Computed properties of Fe2IrNi (P4/mmm)

This crystal was modelled from Fe2CoNi (P4/mmm; itself made from CoFe by substitution) by replacing Co by Ir.

Method
VASP relaxed the cell in PBE, with PBE PAW potentials (Fe, Ni, Ir), a 450 eV cutoff, Gaussian smearing of 0.1 eV. That geometry also served for r2SCAN (VASP). A copy was also relaxed with the machine-learned potential PET-OMat-S.

Computing times, on virtual CPUs of a shared server
Method | k-points | One run
PBE (VASP) | 12×12×4 | 3.3 min on 4 CPUs
r2SCAN (VASP) | 12×12×4 | 8.9 min on 8 CPUs
PET-OMat-S | n/a | under 1 s on 1 CPU
One run is the wall time to compute the 8-atom cell from scratch, at fixed geometry with those k-points, plus any analysis of its bands, orbitals and charges, which differs between methods.

A machine-learned potential finds that this structure, once disturbed, distorts and gains at least 57 meV per atom. The density of states is a broadened average over interpolated bands, and can be 20% or more from the value at the Fermi level itself. Bulk Fe2IrNi was computed with parallel spins. At its relaxed geometry under PBE, one antiparallel start ends within 15 meV per magnetic atom, so the true order is left open.

Structure
The crystal is tetragonal (P4/mmm). Its primitive cell in extended XYZ format, in Å:
8
Lattice="3.0173 0 0 0 3.0173 0 0 0 11.077" pbc="T T T"
Fe 0 0 8.053
Fe 0 0 5.539
Fe 0 0 3.024
Fe 0 0 0
Ir 1.509 1.509 1.52
Ir 1.509 1.509 9.557
Ni 1.509 1.509 6.81
Ni 1.509 1.509 4.267

Properties
Formation energy (eV/atom): PBE gives 0.045, PET-OMat-S gives 0.034
Spin moment per atom (μB): PBE gives 1.85, r2SCAN gives 1.99
Volume per atom (Å³): PBE gives 12.61, PET-OMat-S gives 12.55
Density of states at E_F (states/eV per atom): PBE gives 1.19, r2SCAN gives 0.85

It has no band gap in PBE, and the states at the Fermi level are mainly Fe d and Ni d. In Quantum ESPRESSO, PBE gives a density of states at E_F of 1.07 states/eV per atom.

Stability
At 0 K, PET-OMat-S finds almost no stiffness against one strain. In PBE it is unstable against its elements.